Relaxed structures: LaCo2B2

Films of LaCo2B2 with (100) faces were cut to different thicknesses. Each has the bulk's composition, and bare surfaces. The in-plane lattice was held at the bulk's, and all atoms relaxed.

LaCo2B2 (I4/mmm), relaxed in PBE (SIESTA):
{"group": "I4/mmm", "cell": {"a": 3.607, "c": 10.228}, "sites": [["B", "4e", 0, 0, 0.3346], ["Co", "4d", 0, 0.5, 0.25], ["La", "2a", 0, 0, 0]]}

The (100) surface of LaCo2B2 (I4/mmm), 3.6 Å film, relaxed in PBEsol (GPAW):
10
Lattice="10.1291 0 0 0 3.5647 0 0 0 14.7794" pbc="T T F"
La 0 0 6.331
B 3.112 1.782 6.442
B 7.017 1.782 6.442
Co 3.353 0 7.063
Co 6.776 0 7.063
Co 1.711 1.782 7.717
Co 8.418 1.782 7.717
B 1.952 0 8.338
B 8.177 0 8.338
La 5.065 1.782 8.448

The (100) surface of LaCo2B2 (I4/mmm), 3.6 Å film, relaxed in PBE (SIESTA):
10
Lattice="10.2286 0 0 0 3.6076 0 0 0 14.7794" pbc="T T F"
La 0 0 6.339
B 3.119 1.804 6.427
B 7.109 1.804 6.427
Co 3.371 0 7.035
Co 6.858 0 7.035
Co 1.743 1.804 7.744
Co 8.485 1.804 7.744
B 1.995 0 8.352
B 8.234 0 8.352
La 5.114 1.804 8.44

The (100) surface of LaCo2B2 (I4/mmm), 7.1 Å film, relaxed in PBEsol (GPAW):
20
Lattice="10.1291 0 0 0 3.5647 0 0 0 18.3381" pbc="T T F"
La 5.065 1.782 6.414
B 2.265 1.782 6.677
B 7.864 1.782 6.677
Co 2.912 0 6.884
Co 7.217 0 6.884
La 0 0 7.778
Co 2.8 1.782 8.514
Co 7.329 1.782 8.514
B 3.942 0 8.607
B 6.187 0 8.607
B 1.123 1.782 9.731
B 9.007 1.782 9.731
Co 2.265 0 9.825
Co 7.864 0 9.825
La 5.065 1.782 10.561
Co 2.153 1.782 11.454
Co 7.976 1.782 11.454
B 2.799 0 11.661
B 7.33 0 11.661
La 0 0 11.924

The (100) surface of LaCo2B2 (I4/mmm), 7.1 Å film, relaxed in PBE (SIESTA):
20
Lattice="10.2286 0 0 0 3.6076 0 0 0 18.3381" pbc="T T F"
La 5.114 1.804 6.417
B 2.256 1.804 6.596
B 7.973 1.804 6.596
Co 2.857 0 6.81
Co 7.372 0 6.81
La 0 0 7.856
B 3.853 0 8.546
B 6.375 0 8.546
Co 2.803 1.804 8.458
Co 7.426 1.804 8.458
B 1.261 1.804 9.793
B 8.968 1.804 9.793
Co 2.311 0 9.88
Co 7.917 0 9.88
La 5.114 1.804 10.482
Co 2.258 1.804 11.528
Co 7.971 1.804 11.528
B 2.858 0 11.742
B 7.37 0 11.742
La 0 0 11.921
